Hexagonal CaFe2Ag3Al6 from first principles

The starting structure is that of CaCo2Al9 (P6/mmm), with Co replaced by Fe, and the Al on one of its sites replaced by Ag.

VASP relaxed the atoms and the lattice in PBE, with PBE PAW potentials (Al, Ca_pv, Fe_pv, Ag), a 520 eV cutoff, Gaussian smearing of 0.1 eV and 4×4×9 k-points along the computed cell's own vectors. The spins are collinear and spin–orbit coupling is left out, so no moment has an orbital part. An atom's moment is the part within a sphere round it, so the atoms' moments needn't add up to the cell's. In a test, such moments on V to Ni lay typically 0.2 to 0.4 μB from measured ordered moments. In a test, a search of spin orders like the one below ended with antiparallel spins for three in four known antiferromagnets, and with parallel ones for seven in eight ferromagnets.

Computing times, on virtual CPUs of a shared Intel Xeon server
Method | k-points | Work | Runs | Total CPU time
PBE (VASP) | 4×4×9 | 1 cell of 12 atoms, relaxed | 10 | 2.8 h
A total includes any relaxation, mostly from another method's geometry, and further runs for band edges, spin states, other properties or references, whose cells and meshes can differ.

A machine-learned potential finds that the relaxed structure, once disturbed, distorts and gains about 38 meV per atom or more. The atoms moved far, or the cell changed much in shape, as it relaxed. So its bonds may not be those of the starting structure. The PBE formation energy is against the pure elements, each relaxed by the same method, and has no fitted corrections. In a test on known compounds, such values lay typically 0.05 eV per atom from measured enthalpies, and over 0.18 in one case of ten. It doesn't show whether the crystal is stable against other compounds.

The crystal is hexagonal, P6/mmm (No. 191), with a = 9.064 Å, c = 2.866 Å. These and the sites are of the conventional cell, and the computed one has 12 atoms.

Element | Site | Position | Spin moment in PBE (μB)
Al | 6m | 0.1937, 0.3873, 1/2 | −0.02
Ca | 1a | 0, 0, 0 | −0.04
Fe | 2c | 1/3, 2/3, 0 | 1.84
Ag | 3f | 0, 1/2, 0 | −0.02

Property | Method and value
Net spin moment of the 12-atom cell | PBE gives 3.26 μB
Formation energy | PBE gives −0.029 eV/atom
Volume | PBE gives 16.99 Å³ per atom

In PBE the state given has parallel spins, and no gap or one of under 0.1 eV. Its spins started with sizes of 3 μB on Fe. The crystal was first relaxed from a start with parallel spins, and two other patterns of signs were then tried at that geometry. The first state is the one given. The nearest other had antiparallel spins that cancel, and lay 8 meV per atom of Fe above it. So small a difference leaves the true order open. The relaxation kept the symmetry of the atoms and their starting spins. Any distortions of under 0.02 Å were then averaged out.